Relaxed structures: AlBNP

In AlBNP, every P atom was replaced by As or Sb. Each began in the structure of AlBNP, and the atoms and the lattice relaxed within its symmetry.

AlBNSb (Pmm2), unstable to distortion according to a learned potential, relaxed in PBEsol (GPAW):
{"group": "Pmm2", "cell": {"a": 2.762, "b": 3.791, "c": 5.481}, "sites": [["Al", "1a", 0, 0, 0.8509], ["B", "1d", 0.5, 0.5, 0.5956], ["N", "1b", 0, 0.5, 0.7292], ["Sb", "1c", 0.5, 0, 0.3243]]}

AlBNAs (Pmm2), held on the lattice of AlBNP, relaxed in PBEsol (GPAW):
{"group": "Pmm2", "cell": {"a": 2.747, "b": 3.39, "c": 4.772}, "sites": [["Al", "1a", 0, 0, 0.8943], ["As", "1c", 0.5, 0, 0.315], ["B", "1d", 0.5, 0.5, 0.5639], ["N", "1b", 0, 0.5, 0.7267]]}
